Relaxed structures: La5AgS8

Biaxial strain was applied to La5AgS8 in the (100) plane. Positive strain is tensile. The atoms and the rest of the lattice relaxed, so that the only stress is the imposed one.

La5AgS8 (I-4), relaxed in HSE06 (VASP):
{"group": "I-4", "cell": {"a": 8.669, "c": 8.745}, "sites": [["Ag", "2a", 0, 0, 0], ["La", "2d", 0, 0.5, 0.75], ["La", "8g", 0.1329, 0.749, 0.3683], ["S", "8g", 0.0693, 0.6787, 0.0464], ["S", "8g", 0.0777, 0.8177, 0.6844]]}

La5AgS8 (I-4), -0.8% biaxial strain in the (100) plane, relaxed in HSE06 (VASP):
{"group": "C2", "cell": {"a": 12.233, "b": 8.675, "c": 8.601, "beta": 134.52}, "sites": [["Ag", "2a", 0, 0.0096, 0], ["La", "2b", 0, 0.7501, 0.5], ["La", "4c", 0.1333, 0.3678, 0.3852], ["La", "4c", 0.2495, 0.1307, 0.8828], ["S", "4c", 0.0683, 0.0455, 0.3886], ["S", "4c", 0.0786, 0.6845, 0.2586], ["S", "4c", 0.1755, 0.4536, 0.7471], ["S", "4c", 0.1825, 0.3131, 0.1059]]}

La5AgS8 (I-4), -0.8% biaxial strain in the (100) plane, relaxed in PBEsol (VASP):
{"group": "C2", "cell": {"a": 12.068, "b": 8.589, "c": 8.47, "beta": 134.51}, "sites": [["Ag", "2a", 0, 0.0288, 0], ["La", "2b", 0, 0.7482, 0.5], ["La", "4c", 0.1316, 0.3657, 0.3833], ["La", "4c", 0.2489, 0.6305, 0.1177], ["S", "4c", 0.0674, 0.0411, 0.386], ["S", "4c", 0.0809, 0.6847, 0.2588], ["S", "4c", 0.1757, 0.455, 0.7482], ["S", "4c", 0.18, 0.3095, 0.1017]]}

La5AgS8 (I-4), -0.8% biaxial strain in the (100) plane, relaxed in r2SCAN (VASP):
{"group": "C2", "cell": {"a": 12.263, "b": 8.714, "c": 8.627, "beta": 134.39}, "sites": [["Ag", "2a", 0, 0.0124, 0], ["La", "2b", 0, 0.75, 0.5], ["La", "4c", 0.133, 0.3665, 0.3851], ["La", "4c", 0.2489, 0.6317, 0.1149], ["S", "4c", 0.0652, 0.0454, 0.3817], ["S", "4c", 0.0789, 0.6829, 0.2596], ["S", "4c", 0.177, 0.4529, 0.7473], ["S", "4c", 0.184, 0.3143, 0.1083]]}

La5AgS8 (I-4), +0.8% biaxial strain in the (100) plane, relaxed in HSE06 (VASP):
{"group": "C2", "cell": {"a": 12.235, "b": 8.814, "c": 8.617, "beta": 134.42}, "sites": [["Ag", "2a", 0, 0.9843, 0], ["La", "2b", 0, 0.2501, 0.5], ["La", "4c", 0.1322, 0.6325, 0.3853], ["La", "4c", 0.2497, 0.3697, 0.1163], ["S", "4c", 0.0665, 0.9541, 0.384], ["S", "4c", 0.0792, 0.3185, 0.261], ["S", "4c", 0.1763, 0.548, 0.7479], ["S", "4c", 0.1849, 0.685, 0.109]]}

La5AgS8 (I-4), +0.8% biaxial strain in the (100) plane, relaxed in PBEsol (VASP):
{"group": "C2", "cell": {"a": 12.075, "b": 8.728, "c": 8.487, "beta": 134.54}, "sites": [["Ag", "2a", 0, 0.9626, 0], ["La", "2b", 0, 0.2527, 0.5], ["La", "4c", 0.1315, 0.6341, 0.3844], ["La", "4c", 0.2492, 0.3706, 0.1182], ["S", "4c", 0.0668, 0.9589, 0.3838], ["S", "4c", 0.0813, 0.3182, 0.2608], ["S", "4c", 0.1767, 0.5463, 0.7495], ["S", "4c", 0.1813, 0.6892, 0.1032]]}

La5AgS8 (I-4), +0.8% biaxial strain in the (100) plane, relaxed in r2SCAN (VASP):
{"group": "C2", "cell": {"a": 12.27, "b": 8.855, "c": 8.642, "beta": 134.4}, "sites": [["Ag", "2a", 0, 0.9842, 0], ["La", "2b", 0, 0.2502, 0.5], ["La", "4c", 0.1326, 0.6327, 0.3856], ["La", "4c", 0.2496, 0.3694, 0.1159], ["S", "4c", 0.0648, 0.9538, 0.3797], ["S", "4c", 0.0789, 0.3193, 0.2611], ["S", "4c", 0.1783, 0.5484, 0.7486], ["S", "4c", 0.1855, 0.6842, 0.1102]]}

La5AgS8 (I-4), +1.6% biaxial strain in the (100) plane, relaxed in HSE06 (VASP):
{"group": "C2", "cell": {"a": 12.217, "b": 8.884, "c": 8.572, "beta": 133.87}, "sites": [["Ag", "2a", 0, 0.9745, 0], ["La", "2b", 0, 0.2502, 0.5], ["La", "4c", 0.1321, 0.6329, 0.3868], ["La", "4c", 0.2489, 0.3707, 0.1147], ["S", "4c", 0.0638, 0.9538, 0.3778], ["S", "4c", 0.0805, 0.321, 0.2619], ["S", "4c", 0.1743, 0.5493, 0.7477], ["S", "4c", 0.1878, 0.6849, 0.1136]]}

La5AgS8 (I-4), +1.6% biaxial strain in the (100) plane, relaxed in PBEsol (VASP):
{"group": "C2", "cell": {"a": 12.08, "b": 8.797, "c": 8.442, "beta": 134.1}, "sites": [["Ag", "2a", 0, 0.9552, 0], ["La", "2b", 0, 0.2528, 0.5], ["La", "4c", 0.1312, 0.6343, 0.3851], ["La", "4c", 0.2491, 0.3716, 0.1176], ["S", "4c", 0.0652, 0.9587, 0.3797], ["S", "4c", 0.0821, 0.3203, 0.2616], ["S", "4c", 0.175, 0.547, 0.7491], ["S", "4c", 0.1834, 0.6891, 0.1062]]}

La5AgS8 (I-4), +1.6% biaxial strain in the (100) plane, relaxed in r2SCAN (VASP):
{"group": "C2", "cell": {"a": 12.238, "b": 8.925, "c": 8.597, "beta": 133.78}, "sites": [["Ag", "2a", 0, 0.9738, 0], ["La", "2b", 0, 0.2497, 0.5], ["La", "4c", 0.1319, 0.6334, 0.387], ["La", "4c", 0.2481, 0.3704, 0.1132], ["S", "4c", 0.0617, 0.9537, 0.3725], ["S", "4c", 0.0805, 0.3218, 0.2622], ["S", "4c", 0.1757, 0.55, 0.7482], ["S", "4c", 0.1886, 0.684, 0.1153]]}

La5AgS8 (I-4), +1.6% biaxial strain in the (100) plane, other dimensions held, relaxed in HSE06 (VASP):
{"group": "C2", "cell": {"a": 12.36, "b": 8.884, "c": 8.67, "beta": 134.55}, "sites": [["Ag", "2a", 0, 0.024, 0], ["La", "2b", 0, 0.7482, 0.5], ["La", "4c", 0.134, 0.3675, 0.8803], ["La", "4c", 0.2497, 0.1294, 0.6154], ["S", "4c", 0.0652, 0.0472, 0.7486], ["S", "4c", 0.0785, 0.6792, 0.8948], ["S", "4c", 0.1763, 0.4499, 0.6043], ["S", "4c", 0.1868, 0.3157, 0.2612]]}

La5AgS8 (I-4), +1.6% biaxial strain in the (100) plane, other dimensions held, relaxed in PBEsol (VASP):
{"group": "C2", "cell": {"a": 12.172, "b": 8.797, "c": 8.539, "beta": 134.55}, "sites": [["Ag", "2a", 0, 0.0487, 0], ["La", "2b", 0, 0.7461, 0.5], ["La", "4c", 0.1327, 0.3655, 0.8787], ["La", "4c", 0.249, 0.6284, 0.3808], ["S", "4c", 0.0654, 0.0417, 0.7495], ["S", "4c", 0.0813, 0.6793, 0.9004], ["S", "4c", 0.1755, 0.4517, 0.6018], ["S", "4c", 0.1829, 0.311, 0.2597]]}

La5AgS8 (I-4), +1.6% biaxial strain in the (100) plane, other dimensions held, relaxed in r2SCAN (VASP):
{"group": "C2", "cell": {"a": 12.398, "b": 8.925, "c": 8.697, "beta": 134.55}, "sites": [["Ag", "2a", 0, 0.0258, 0], ["La", "2b", 0, 0.7484, 0.5], ["La", "4c", 0.1342, 0.3668, 0.8803], ["La", "4c", 0.2496, 0.6297, 0.3844], ["S", "4c", 0.0631, 0.0473, 0.7495], ["S", "4c", 0.0785, 0.6783, 0.8943], ["S", "4c", 0.1781, 0.4494, 0.6074], ["S", "4c", 0.1873, 0.3164, 0.261]]}
